Relaxed structures: C26H18Se2

Hydrostatic pressure was applied to C26H18Se2. The atoms and the lattice relaxed at each pressure.

C26H18Se2 (P-1), at 2 GPa, relaxed in HSE06+D3 (VASP):
{"group": "P-1", "cell": {"a": 9.655, "b": 10.085, "c": 10.517, "alpha": 109.36, "beta": 110.78, "gamma": 97.08}, "sites": [["C", "2i", 0.009, 0.5977, 0.7355], ["C", "2i", 0.0203, 0.5516, 0.3429], ["C", "2i", 0.0577, 0.2423, 0.5263], ["C", "2i", 0.0602, 0.2955, 0.928], ["C", "2i", 0.0653, 0.174, 0.9616], ["C", "2i", 0.0785, 0.8503, 0.5098], ["C", "2i", 0.0918, 0.3954, 0.61], ["C", "2i", 0.1424, 0.6965, 0.7663], ["C", "2i", 0.1605, 0.6518, 0.3819], ["C", "2i", 0.1687, 0.8493, 0.8397], ["C", "2i", 0.1803, 0.4222, 0.015], ["C", "2i", 0.1888, 0.7965, 0.464], ["C", "2i", 0.1894, 0.1795, 0.0833], ["C", "2i", 0.2263, 0.494, 0.6432], ["C", "2i", 0.2545, 0.6431, 0.7188], ["C", "2i", 0.2976, 0.9445, 0.8649], ["C", "2i", 0.3054, 0.4283, 0.1362], ["C", "2i", 0.3096, 0.3067, 0.1707], ["C", "2i", 0.3606, 0.2546, 0.7658], ["C", "2i", 0.361, 0.1961, 0.6263], ["C", "2i", 0.3828, 0.7667, 0.123], ["C", "2i", 0.3845, 0.8284, 0.2626], ["C", "2i", 0.3869, 0.747, 0.7451], ["C", "2i", 0.4072, 0.8927, 0.8161], ["C", "2i", 0.4891, 0.1558, 0.6124], ["C", "2i", 0.4901, 0.2756, 0.8908], ["H", "2i", 0.0277, 0.9253, 0.1083], ["H", "2i", 0.0365, 0.7084, 0.1664], ["H", "2i", 0.0765, 0.3618, 0.2306], ["H", "2i", 0.0821, 0.8872, 0.873], ["H", "2i", 0.1046, 0.9655, 0.5767], ["H", "2i", 0.1763, 0.5166, 0.9879], ["H", "2i", 0.1955, 0.0856, 0.1111], ["H", "2i", 0.2449, 0.6103, 0.3467], ["H", "2i", 0.2612, 0.2849, 0.7783], ["H", "2i", 0.2831, 0.752, 0.0256], ["H", "2i", 0.2861, 0.8628, 0.2742], ["H", "2i", 0.2965, 0.8732, 0.4977], ["H", "2i", 0.3092, 0.4545, 0.6043], ["H", "2i", 0.3162, 0.0608, 0.9189], ["H", "2i", 0.3995, 0.527, 0.2039], ["H", "2i", 0.4889, 0.1127, 0.5035], ["H", "2i", 0.4911, 0.3248, 0.9997], ["H", "2i", 0.4951, 0.029, 0.169], ["Se", "2i", 0.1929, 0.1656, 0.4467], ["Se", "2i", 0.4758, 0.3145, 0.3424]]}

C26H18Se2 (P-1), at 4 GPa, relaxed in HSE06+D3 (VASP):
{"group": "P-1", "cell": {"a": 9.554, "b": 9.903, "c": 10.023, "alpha": 109.27, "beta": 109.63, "gamma": 98.09}, "sites": [["C", "2i", 0.0033, 0.5992, 0.7318], ["C", "2i", 0.0248, 0.5533, 0.3453], ["C", "2i", 0.0528, 0.2979, 0.9266], ["C", "2i", 0.0572, 0.2365, 0.5258], ["C", "2i", 0.0598, 0.1722, 0.9574], ["C", "2i", 0.0813, 0.8586, 0.5134], ["C", "2i", 0.0907, 0.3926, 0.6107], ["C", "2i", 0.1396, 0.6996, 0.7648], ["C", "2i", 0.1663, 0.8556, 0.8381], ["C", "2i", 0.1673, 0.656, 0.3875], ["C", "2i", 0.1736, 0.4278, 0.0163], ["C", "2i", 0.1859, 0.1773, 0.0803], ["C", "2i", 0.1942, 0.8039, 0.469], ["C", "2i", 0.228, 0.4929, 0.6459], ["C", "2i", 0.2553, 0.6449, 0.7207], ["C", "2i", 0.2988, 0.9523, 0.8663], ["C", "2i", 0.3013, 0.4331, 0.1382], ["C", "2i", 0.3066, 0.3077, 0.1707], ["C", "2i", 0.3626, 0.1981, 0.6278], ["C", "2i", 0.364, 0.2637, 0.7742], ["C", "2i", 0.3803, 0.7602, 0.1135], ["C", "2i", 0.3839, 0.8288, 0.2595], ["C", "2i", 0.3906, 0.7505, 0.7482], ["C", "2i", 0.4112, 0.8992, 0.819], ["C", "2i", 0.4895, 0.1539, 0.6114], ["C", "2i", 0.4949, 0.2879, 0.9032], ["H", "2i", 0.0339, 0.9293, 0.1156], ["H", "2i", 0.0462, 0.7052, 0.1679], ["H", "2i", 0.0768, 0.8946, 0.8685], ["H", "2i", 0.0853, 0.3593, 0.2379], ["H", "2i", 0.1072, 0.9758, 0.5828], ["H", "2i", 0.1677, 0.5251, 0.9907], ["H", "2i", 0.1937, 0.0806, 0.1068], ["H", "2i", 0.2547, 0.6138, 0.355], ["H", "2i", 0.2657, 0.2972, 0.789], ["H", "2i", 0.2801, 0.7442, 0.0133], ["H", "2i", 0.2871, 0.8678, 0.2728], ["H", "2i", 0.3036, 0.8826, 0.5052], ["H", "2i", 0.3136, 0.4527, 0.6085], ["H", "2i", 0.3179, 0.0711, 0.9197], ["H", "2i", 0.3961, 0.5341, 0.2083], ["H", "2i", 0.4871, 0.1061, 0.4968], ["H", "2i", 0.4891, 0.0216, 0.1663], ["H", "2i", 0.4987, 0.3441, 0.0174], ["Se", "2i", 0.1935, 0.1614, 0.4414], ["Se", "2i", 0.4735, 0.3148, 0.3459]]}

C26H18Se2 (P-1), at 4 GPa, relaxed in rVV10 (our DFT code):
{"group": "P-1", "cell": {"a": 9.599, "b": 9.896, "c": 9.959, "alpha": 108.97, "beta": 109.37, "gamma": 98.31}, "sites": [["C", "2i", 0.0012, 0.4003, 0.2696], ["C", "2i", 0.0296, 0.554, 0.3467], ["C", "2i", 0.0485, 0.2991, 0.9244], ["C", "2i", 0.0536, 0.2347, 0.5251], ["C", "2i", 0.0564, 0.1723, 0.9555], ["C", "2i", 0.0855, 0.8614, 0.5147], ["C", "2i", 0.0873, 0.3912, 0.6104], ["C", "2i", 0.1362, 0.7007, 0.7646], ["C", "2i", 0.1637, 0.8575, 0.8381], ["C", "2i", 0.1698, 0.4297, 0.013], ["C", "2i", 0.1725, 0.6571, 0.3896], ["C", "2i", 0.1837, 0.1772, 0.0787], ["C", "2i", 0.199, 0.8064, 0.471], ["C", "2i", 0.2256, 0.492, 0.6471], ["C", "2i", 0.2532, 0.6451, 0.7216], ["C", "2i", 0.2981, 0.9545, 0.8678], ["C", "2i", 0.2986, 0.4348, 0.1352], ["C", "2i", 0.3043, 0.3085, 0.1685], ["C", "2i", 0.3618, 0.1977, 0.6283], ["C", "2i", 0.3624, 0.2643, 0.776], ["C", "2i", 0.381, 0.7583, 0.11], ["C", "2i", 0.3839, 0.828, 0.2573], ["C", "2i", 0.3892, 0.7507, 0.7498], ["C", "2i", 0.4108, 0.9006, 0.8209], ["C", "2i", 0.4892, 0.1536, 0.6119], ["C", "2i", 0.4936, 0.2898, 0.9065], ["H", "2i", 0.0374, 0.9298, 0.1171], ["H", "2i", 0.0517, 0.7039, 0.1696], ["H", "2i", 0.0737, 0.8975, 0.8674], ["H", "2i", 0.0906, 0.3583, 0.241], ["H", "2i", 0.1114, 0.9791, 0.5847], ["H", "2i", 0.1629, 0.5277, 0.9871], ["H", "2i", 0.192, 0.08, 0.1058], ["H", "2i", 0.2607, 0.6146, 0.3581], ["H", "2i", 0.2636, 0.2975, 0.7907], ["H", "2i", 0.2805, 0.7407, 0.0088], ["H", "2i", 0.2865, 0.8667, 0.2702], ["H", "2i", 0.3088, 0.8855, 0.5077], ["H", "2i", 0.3119, 0.4516, 0.6103], ["H", "2i", 0.318, 0.0739, 0.9217], ["H", "2i", 0.3935, 0.5363, 0.2049], ["H", "2i", 0.4872, 0.1054, 0.4963], ["H", "2i", 0.4884, 0.0202, 0.1637], ["H", "2i", 0.4971, 0.3472, 0.0216], ["Se", "2i", 0.1916, 0.1598, 0.4373], ["Se", "2i", 0.4738, 0.3169, 0.3478]]}

C26H18Se2 (P-1), at 4 GPa, relaxed in r2SCAN+D3(BJ) (our DFT code):
{"group": "P-1", "cell": {"a": 9.547, "b": 9.837, "c": 9.895, "alpha": 108.74, "beta": 109.35, "gamma": 98.34}, "sites": [["C", "2i", 0.001, 0.4012, 0.2698], ["C", "2i", 0.0289, 0.5545, 0.3469], ["C", "2i", 0.0501, 0.2995, 0.9259], ["C", "2i", 0.0549, 0.235, 0.5252], ["C", "2i", 0.0583, 0.1724, 0.9566], ["C", "2i", 0.0842, 0.861, 0.5149], ["C", "2i", 0.0882, 0.3912, 0.6103], ["C", "2i", 0.1361, 0.6998, 0.7644], ["C", "2i", 0.1632, 0.8562, 0.8379], ["C", "2i", 0.1709, 0.4298, 0.0146], ["C", "2i", 0.1717, 0.6576, 0.39], ["C", "2i", 0.1854, 0.1768, 0.0794], ["C", "2i", 0.198, 0.8065, 0.4714], ["C", "2i", 0.2263, 0.4921, 0.647], ["C", "2i", 0.2533, 0.6447, 0.7215], ["C", "2i", 0.2974, 0.9533, 0.868], ["C", "2i", 0.2995, 0.4346, 0.1364], ["C", "2i", 0.3057, 0.3078, 0.1691], ["C", "2i", 0.3616, 0.1978, 0.6277], ["C", "2i", 0.3627, 0.264, 0.7755], ["C", "2i", 0.3811, 0.7593, 0.1114], ["C", "2i", 0.3845, 0.8287, 0.2587], ["C", "2i", 0.3893, 0.7506, 0.7501], ["C", "2i", 0.4104, 0.9001, 0.8213], ["C", "2i", 0.4887, 0.1534, 0.611], ["C", "2i", 0.4938, 0.2888, 0.9055], ["H", "2i", 0.0351, 0.9294, 0.116], ["H", "2i", 0.0497, 0.7032, 0.1681], ["H", "2i", 0.073, 0.8955, 0.8672], ["H", "2i", 0.0903, 0.3597, 0.2408], ["H", "2i", 0.1098, 0.9783, 0.5849], ["H", "2i", 0.1639, 0.5279, 0.9886], ["H", "2i", 0.1944, 0.0794, 0.1061], ["H", "2i", 0.2599, 0.6155, 0.3584], ["H", "2i", 0.2642, 0.2973, 0.7904], ["H", "2i", 0.281, 0.7426, 0.0105], ["H", "2i", 0.2876, 0.8679, 0.2721], ["H", "2i", 0.3076, 0.8855, 0.5082], ["H", "2i", 0.3127, 0.4521, 0.6106], ["H", "2i", 0.3171, 0.0724, 0.922], ["H", "2i", 0.3941, 0.5358, 0.2062], ["H", "2i", 0.4859, 0.1049, 0.4953], ["H", "2i", 0.489, 0.0205, 0.163], ["H", "2i", 0.4975, 0.3456, 0.0205], ["Se", "2i", 0.1924, 0.161, 0.439], ["Se", "2i", 0.4739, 0.3148, 0.3459]]}
